Relaxed structures: HfC

Biaxial strain was applied to HfC in the (110) plane. Positive strain is tensile. The atoms and the rest of the lattice relaxed, so that the only stress is the imposed one.

HfC (Fm-3m), -3% biaxial strain in the (110) plane, relaxed in PBE (GPAW):
{"group": "Immm", "cell": {"a": 3.194, "b": 3.346, "c": 4.517}, "sites": [["C", "2c", 0, 0, 0.5], ["Hf", "2a", 0, 0, 0]]}

HfC (Fm-3m), -1.5% biaxial strain in the (110) plane, relaxed in PBE (GPAW):
{"group": "Immm", "cell": {"a": 3.244, "b": 3.319, "c": 4.587}, "sites": [["C", "2c", 0, 0, 0.5], ["Hf", "2a", 0, 0, 0]]}

HfC (Fm-3m), +1.5% biaxial strain in the (110) plane, relaxed in PBE (GPAW):
{"group": "Immm", "cell": {"a": 3.269, "b": 3.342, "c": 4.727}, "sites": [["C", "2c", 0, 0, 0.5], ["Hf", "2a", 0, 0, 0]]}

HfC (Fm-3m), +3% biaxial strain in the (110) plane, relaxed in PBE (GPAW):
{"group": "Immm", "cell": {"a": 3.246, "b": 3.392, "c": 4.797}, "sites": [["C", "2c", 0, 0, 0.5], ["Hf", "2a", 0, 0, 0]]}

HfC (Fm-3m), +3% biaxial strain in the (110) plane, other dimensions held, relaxed in PBE (GPAW):
{"group": "Immm", "cell": {"a": 3.293, "b": 3.392, "c": 4.797}, "sites": [["C", "2c", 0, 0, 0.5], ["Hf", "2a", 0, 0, 0]]}
